Relaxed structures: BaSe3

In BaSe3, every Se atom was replaced by S or Te. Each began in the structure of BaSe3, and the atoms and the lattice relaxed within its symmetry.

BaSe3 (P-421m), relaxed in PBEsol (our DFT code):
{"group": "P-42_1m", "cell": {"a": 7.219, "c": 4.134}, "sites": [["Ba", "2a", 0, 0, 0], ["Se", "2c", 0, 0.5, 0.838], ["Se", "4e", 0.1929, 0.6929, 0.5073]]}

BaSe3 (P-421m), relaxed in AM05 (VASP):
{"group": "P-42_1m", "cell": {"a": 7.261, "c": 4.182}, "sites": [["Ba", "2a", 0, 0, 0], ["Se", "2c", 0, 0.5, 0.8312], ["Se", "4e", 0.1926, 0.6926, 0.51]]}

BaSe3 (P-421m), relaxed in HSE06 (our DFT code):
{"group": "P-42_1m", "cell": {"a": 7.336, "c": 4.282}, "sites": [["Ba", "2a", 0, 0, 0], ["Se", "2c", 0, 0.5, 0.8213], ["Se", "4e", 0.1905, 0.6905, 0.5174]]}

BaSe3 (P-421m), relaxed in HISS (our DFT code):
{"group": "P-42_1m", "cell": {"a": 7.313, "c": 4.28}, "sites": [["Ba", "2a", 0, 0, 0], ["Se", "2c", 0, 0.5, 0.8193], ["Se", "4e", 0.1895, 0.6895, 0.518]]}

BaS3 (P-421m), relaxed in PBEsol (our DFT code):
{"group": "P-42_1m", "cell": {"a": 6.793, "c": 4.099}, "sites": [["Ba", "2a", 0, 0, 0], ["S", "2c", 0, 0.5, 0.7936], ["S", "4e", 0.182, 0.682, 0.5177]]}

BaS3 (P-421m), relaxed in AM05 (VASP):
{"group": "P-42_1m", "cell": {"a": 6.834, "c": 4.143}, "sites": [["Ba", "2a", 0, 0, 0], ["S", "2c", 0, 0.5, 0.792], ["S", "4e", 0.1806, 0.6806, 0.5222]]}

BaS3 (P-421m), relaxed in HISS (our DFT code):
{"group": "P-42_1m", "cell": {"a": 6.88, "c": 4.195}, "sites": [["Ba", "2a", 0, 0, 0], ["S", "2c", 0, 0.5, 0.7887], ["S", "4e", 0.1775, 0.6775, 0.5252]]}

BaTe3 (P-421m), relaxed in PBEsol (our DFT code):
{"group": "P-42_1m", "cell": {"a": 7.879, "c": 4.246}, "sites": [["Ba", "2a", 0, 0, 0], ["Te", "2c", 0, 0.5, 0.9831], ["Te", "4e", 0.1938, 0.6938, 0.4995]]}

BaTe3 (P-421m), relaxed in HSE06 (our DFT code):
{"group": "P-42_1m", "cell": {"a": 7.995, "c": 4.457}, "sites": [["Ba", "2a", 0, 0, 0], ["Te", "2c", 0, 0.5, 0.1364], ["Te", "4e", 0.2003, 0.7003, 0.4964]]}

BaS3 (P-421m), held on the lattice of BaSe3, relaxed in PBEsol (our DFT code):
{"group": "P-42_1m", "cell": {"a": 7.218, "c": 4.134}, "sites": [["Ba", "2a", 0, 0, 0], ["S", "2c", 0, 0.5, 0.7958], ["S", "4e", 0.1745, 0.6745, 0.5272]]}

BaS3 (P-421m), held on the lattice of BaSe3, relaxed in AM05 (VASP):
{"group": "P-42_1m", "cell": {"a": 7.261, "c": 4.185}, "sites": [["Ba", "2a", 0, 0, 0], ["S", "2c", 0, 0.5, 0.8014], ["S", "4e", 0.1727, 0.6727, 0.5386]]}

BaS3 (P-421m), held on the lattice of BaSe3, relaxed in HSE06 (our DFT code):
{"group": "P-42_1m", "cell": {"a": 7.334, "c": 4.282}, "sites": [["Ba", "2a", 0, 0, 0], ["S", "2c", 0, 0.5, 0.8078], ["S", "4e", 0.1707, 0.6707, 0.5517]]}

BaS3 (P-421m), held on the lattice of BaSe3, relaxed in HISS (our DFT code):
{"group": "P-42_1m", "cell": {"a": 7.31, "c": 4.28}, "sites": [["Ba", "2a", 0, 0, 0], ["S", "2c", 0, 0.5, 0.801], ["S", "4e", 0.1699, 0.6699, 0.5465]]}
